Relaxed structures: ZrSi3O8

A uniaxial stress strained ZrSi3O8 along [0001]. Positive strain is tensile. Indices refer to the conventional cell of the ordered crystal (P3). The atoms and the rest of the lattice relaxed, so that the only stress is the imposed one.

ZrSi3O8 (P3), relaxed in r2SCAN (VASP):
{"group": "P3", "cell": {"a": 5.28, "c": 9.14}, "sites": [["O", "1b", "1/3", "2/3", 0.2234], ["O", "1c", "2/3", "1/3", 0.7565], ["O", "3d", 0.3931, 0.3587, 0.5185], ["O", "3d", 0.4985, 0.4984, 0.989], ["Si", "1b", "1/3", "2/3", 0.0468], ["Si", "1c", "2/3", "1/3", 0.5811], ["Si", "1c", "2/3", "1/3", 0.9321], ["Zr", "1b", "1/3", "2/3", 0.4378]]}

ZrSi3O8 (P3), relaxed in PBE (GPAW):
{"group": "P3", "cell": {"a": 5.358, "c": 9.216}, "sites": [["O", "1b", "1/3", "2/3", 0.2252], ["O", "1c", "2/3", "1/3", 0.7563], ["O", "3d", 0.3986, 0.3675, 0.517], ["O", "3d", 0.4996, 0.4996, 0.9898], ["Si", "1b", "1/3", "2/3", 0.0478], ["Si", "1c", "2/3", "1/3", 0.5798], ["Si", "1c", "2/3", "1/3", 0.9328], ["Zr", "1b", "1/3", "2/3", 0.4378]]}

ZrSi3O8 (P3), -0.8% uniaxial strain along [0001], relaxed in r2SCAN (VASP):
{"group": "P3", "cell": {"a": 5.29, "c": 9.068}, "sites": [["O", "1b", "1/3", "2/3", 0.2242], ["O", "1c", "2/3", "1/3", 0.7563], ["O", "3d", 0.392, 0.3565, 0.5177], ["O", "3d", 0.4982, 0.4982, 0.9893], ["Si", "1b", "1/3", "2/3", 0.0466], ["Si", "1c", "2/3", "1/3", 0.5798], ["Si", "1c", "2/3", "1/3", 0.9328], ["Zr", "1b", "1/3", "2/3", 0.4394]]}

ZrSi3O8 (P3), -0.8% uniaxial strain along [0001], relaxed in PBE (GPAW):
{"group": "P3", "cell": {"a": 5.368, "c": 9.142}, "sites": [["O", "1b", "1/3", "2/3", 0.2261], ["O", "1c", "2/3", "1/3", 0.7561], ["O", "3d", 0.3974, 0.3653, 0.5162], ["O", "3d", 0.4996, 0.4996, 0.9901], ["Si", "1b", "1/3", "2/3", 0.0476], ["Si", "1c", "2/3", "1/3", 0.5785], ["Si", "1c", "2/3", "1/3", 0.9335], ["Zr", "1b", "1/3", "2/3", 0.4393]]}

ZrSi3O8 (P3), +0.8% uniaxial strain along [0001], relaxed in r2SCAN (VASP):
{"group": "P3", "cell": {"a": 5.27, "c": 9.214}, "sites": [["O", "1b", "1/3", "2/3", 0.2225], ["O", "1c", "2/3", "1/3", 0.7567], ["O", "3d", 0.3942, 0.3609, 0.5192], ["O", "3d", 0.4987, 0.4986, 0.9887], ["Si", "1b", "1/3", "2/3", 0.047], ["Si", "1c", "2/3", "1/3", 0.5824], ["Si", "1c", "2/3", "1/3", 0.9313], ["Zr", "1b", "1/3", "2/3", 0.4364]]}

ZrSi3O8 (P3), +0.8% uniaxial strain along [0001], relaxed in PBE (GPAW):
{"group": "P3", "cell": {"a": 5.348, "c": 9.289}, "sites": [["O", "1b", "1/3", "2/3", 0.2244], ["O", "1c", "2/3", "1/3", 0.7565], ["O", "3d", 0.3998, 0.3697, 0.5177], ["O", "3d", 0.4998, 0.4998, 0.9895], ["Si", "1b", "1/3", "2/3", 0.048], ["Si", "1c", "2/3", "1/3", 0.5811], ["Si", "1c", "2/3", "1/3", 0.9321], ["Zr", "1b", "1/3", "2/3", 0.4364]]}

ZrSi3O8 (P3), +1.6% uniaxial strain along [0001], relaxed in r2SCAN (VASP):
{"group": "P3", "cell": {"a": 5.26, "c": 9.287}, "sites": [["O", "1b", "1/3", "2/3", 0.2218], ["O", "1c", "2/3", "1/3", 0.7569], ["O", "3d", 0.3953, 0.3631, 0.5199], ["O", "3d", 0.4988, 0.4988, 0.9883], ["Si", "1b", "1/3", "2/3", 0.0472], ["Si", "1c", "2/3", "1/3", 0.5836], ["Si", "1c", "2/3", "1/3", 0.9306], ["Zr", "1b", "1/3", "2/3", 0.4351]]}

ZrSi3O8 (P3), +1.6% uniaxial strain along [0001], relaxed in PBE (GPAW):
{"group": "P3", "cell": {"a": 5.338, "c": 9.363}, "sites": [["O", "1b", "1/3", "2/3", 0.2237], ["O", "1c", "2/3", "1/3", 0.7567], ["O", "3d", 0.401, 0.3719, 0.5184], ["O", "3d", 0.4999, 0, 0.9891], ["Si", "1b", "1/3", "2/3", 0.0483], ["Si", "1c", "2/3", "1/3", 0.5823], ["Si", "1c", "2/3", "1/3", 0.9313], ["Zr", "1b", "1/3", "2/3", 0.4351]]}

ZrSi3O8 (P3), +1.6% uniaxial strain along [0001], other dimensions held, relaxed in r2SCAN (VASP):
{"group": "P3", "cell": {"a": 5.28, "c": 9.287}, "sites": [["O", "1b", "1/3", "2/3", 0.2214], ["O", "1c", "2/3", "1/3", 0.7572], ["O", "3d", 0.3986, 0.3667, 0.52], ["O", "3d", 0.4991, 0.4991, 0.9883], ["Si", "1b", "1/3", "2/3", 0.0467], ["Si", "1c", "2/3", "1/3", 0.5838], ["Si", "1c", "2/3", "1/3", 0.931], ["Zr", "1b", "1/3", "2/3", 0.4349]]}

ZrSi3O8 (P3), +1.6% uniaxial strain along [0001], other dimensions held, relaxed in PBE (GPAW):
{"group": "P3", "cell": {"a": 5.358, "c": 9.363}, "sites": [["O", "1b", "1/3", "2/3", 0.2233], ["O", "1c", "2/3", "1/3", 0.757], ["O", "3d", 0.4044, 0.3757, 0.5185], ["O", "3d", 0.4999, 0.4998, 0.9891], ["Si", "1b", "1/3", "2/3", 0.0478], ["Si", "1c", "2/3", "1/3", 0.5825], ["Si", "1c", "2/3", "1/3", 0.9318], ["Zr", "1b", "1/3", "2/3", 0.4349]]}
